Computed properties of TiVMn (I4mm)

This crystal was built from TiTaMn (I4mm) by replacing Ta by V.

The geometry is from r2SCAN (VASP, 500 eV cutoff) under symmetry constraints. Single-point runs followed with the hybrid HSE06 (VASP) and RPA@r2SCAN (VASP). Values from PBEsol (GPAW) follow a separate relaxation.

Computing times, on virtual CPUs of a shared Intel Xeon server
Method | k-points | One run
r2SCAN (VASP) | 13×13×13 | not given
r2SCAN (GPAW) | 13×13×13 | 2 min on 8 CPUs
PBEsol (GPAW) | 13×13×13 | 1.8 min on 4 CPUs
LAK (VASP) | 13×13×13 | not given
SCAN+rVV10 (VASP) | 13×13×13 | not given
HSE06 (VASP) | 10×10×10 | not given
RPA@r2SCAN (VASP) | n/a | not given
One run is the wall time to compute the 3-atom cell from scratch, at fixed geometry with those k-points, plus any analysis of its bands, orbitals and charges, which differs between methods. HSE06 (VASP) takes its exact exchange from every second k-point along each axis. The RPA's time for a cell covers about twenty starts of its program, on the primitive cell and several k-meshes, which count as one run.

The properties listed below are for a state with no moment on Mn. The formation energy's elemental references include antiferromagnetic fcc Mn. The RPA's numerical error is about 5 meV per atom in a crystal with a clear gap and 15 in one without, or at times three times that, so it doesn't resolve smaller differences. Its formation energies count from magnetic elements whose own energies can be 0.1 to 0.2 eV per atom off. The Fermi velocity is from interpolated bands, which at times puts it 10 to 20% too low. HSE06 tends to make a metal's bands too wide and its moments too large, so a GGA is often nearer to measurement. The density of states is a broadened average over interpolated bands, and can be 20% or more from the value at the Fermi level itself.

The crystal is tetragonal (I4mm). Its primitive cell in extended XYZ format, in Å:
3
Lattice="0 -2.9287 0 -2.9287 0 0 1.4644 -1.4644 -4.622" pbc="T T T"
Ti 0 -2.929 -0.049
Mn 0 -2.929 -3.119
V -1.464 -1.464 -1.822

Formation energy (eV/atom): r2SCAN gives −0.079, PBEsol gives −0.217, RPA@r2SCAN gives −0.178
Volume per atom (Å³): r2SCAN gives 13.21, PBEsol gives 12.92
Density of states at E_F (states/eV per atom): r2SCAN gives 0.87, HSE06 gives 0.59, PBEsol gives 0.93
Mean Fermi velocity (10⁵ m/s): r2SCAN gives 3.3, HSE06 gives 4.5, PBEsol gives 3.2

It has no band gap in r2SCAN, and the states at the Fermi level are mainly V d, Ti d and Mn d. It has none in HSE06 either.

At 0 K, the machine-learned potential MACE-MPA-0 finds no imaginary vibration in a supercell of 24 atoms.